Relaxed structures: Ti3MoSi2

In Ti3MoSi2, every Ti atom was replaced by V, Zr, Hf or Ta. Each began in the structure of Ti3MoSi2, and the atoms and the lattice relaxed within its symmetry.

Ti3MoSi2 (Cmmm), relaxed in HSE06:
{"group": "Cmmm", "cell": {"a": 4.123, "b": 12.333, "c": 3.483}, "sites": [["Mo", "2d", 0, 0, 0.5], ["Si", "4j", 0, 0.3454, 0.5], ["Ti", "2b", 0, 0.5, 0], ["Ti", "4i", 0, 0.1742, 0]]}

V3MoSi2 (Cmmm), relaxed in PBEsol:
{"group": "Cmmm", "cell": {"a": 4.005, "b": 11.87, "c": 3.309}, "sites": [["Mo", "2d", 0, 0, 0.5], ["Si", "4j", 0, 0.3417, 0.5], ["V", "2b", 0, 0.5, 0], ["V", "4i", 0, 0.1809, 0]]}

V3MoSi2 (Cmmm), relaxed in HSE06:
{"group": "Cmmm", "cell": {"a": 4.038, "b": 11.652, "c": 3.363}, "sites": [["Mo", "2d", 0, 0, 0.5], ["Si", "4j", 0, 0.3425, 0.5], ["V", "2b", 0, 0.5, 0], ["V", "4i", 0, 0.1834, 0]]}

Zr3MoSi2 (Cmmm), relaxed in PBEsol:
{"group": "Cmmm", "cell": {"a": 4.367, "b": 13.1, "c": 3.67}, "sites": [["Mo", "2d", 0, 0, 0.5], ["Si", "4j", 0, 0.3472, 0.5], ["Zr", "2b", 0, 0.5, 0], ["Zr", "4i", 0, 0.1729, 0]]}

Zr3MoSi2 (Cmmm), relaxed in HSE06:
{"group": "Cmmm", "cell": {"a": 4.418, "b": 13.145, "c": 3.681}, "sites": [["Mo", "2d", 0, 0, 0.5], ["Si", "4j", 0, 0.3474, 0.5], ["Zr", "2b", 0, 0.5, 0], ["Zr", "4i", 0, 0.1729, 0]]}

Hf3MoSi2 (Cmmm), relaxed in PBEsol:
{"group": "Cmmm", "cell": {"a": 4.376, "b": 12.878, "c": 3.63}, "sites": [["Hf", "2b", 0, 0.5, 0], ["Hf", "4i", 0, 0.1728, 0], ["Mo", "2d", 0, 0, 0.5], ["Si", "4j", 0, 0.3451, 0.5]]}

Hf3MoSi2 (Cmmm), relaxed in HSE06:
{"group": "Cmmm", "cell": {"a": 4.422, "b": 12.967, "c": 3.654}, "sites": [["Hf", "2b", 0, 0.5, 0], ["Hf", "4i", 0, 0.1728, 0], ["Mo", "2d", 0, 0, 0.5], ["Si", "4j", 0, 0.3454, 0.5]]}

Ta3MoSi2 (Cmmm), relaxed in PBEsol:
{"group": "Cmmm", "cell": {"a": 4.303, "b": 12.256, "c": 3.544}, "sites": [["Mo", "2d", 0, 0, 0.5], ["Si", "4j", 0, 0.3412, 0.5], ["Ta", "2b", 0, 0.5, 0], ["Ta", "4i", 0, 0.1779, 0]]}

Ta3MoSi2 (Cmmm), relaxed in HSE06:
{"group": "Cmmm", "cell": {"a": 4.35, "b": 12.172, "c": 3.577}, "sites": [["Mo", "2d", 0, 0, 0.5], ["Si", "4j", 0, 0.3408, 0.5], ["Ta", "2b", 0, 0.5, 0], ["Ta", "4i", 0, 0.1781, 0]]}

V3MoSi2 (Cmmm), held on the lattice of Ti3MoSi2, relaxed in r2SCAN:
{"group": "Cmmm", "cell": {"a": 4.132, "b": 12.415, "c": 3.486}, "sites": [["Mo", "2d", 0, 0, 0.5], ["Si", "4j", 0, 0.3455, 0.5], ["V", "2b", 0, 0.5, 0], ["V", "4i", 0, 0.1843, 0]]}

V3MoSi2 (Cmmm), held on the lattice of Ti3MoSi2, relaxed in PBEsol:
{"group": "Cmmm", "cell": {"a": 4.108, "b": 12.328, "c": 3.455}, "sites": [["Mo", "2d", 0, 0, 0.5], ["Si", "4j", 0, 0.3445, 0.5], ["V", "2b", 0, 0.5, 0], ["V", "4i", 0, 0.183, 0]]}

V3MoSi2 (Cmmm), held on the lattice of Ti3MoSi2, relaxed in HSE06:
{"group": "Cmmm", "cell": {"a": 4.123, "b": 12.334, "c": 3.482}, "sites": [["Mo", "2d", 0, 0, 0.5], ["Si", "4j", 0, 0.3466, 0.5], ["V", "2b", 0, 0.5, 0], ["V", "4i", 0, 0.1872, 0]]}
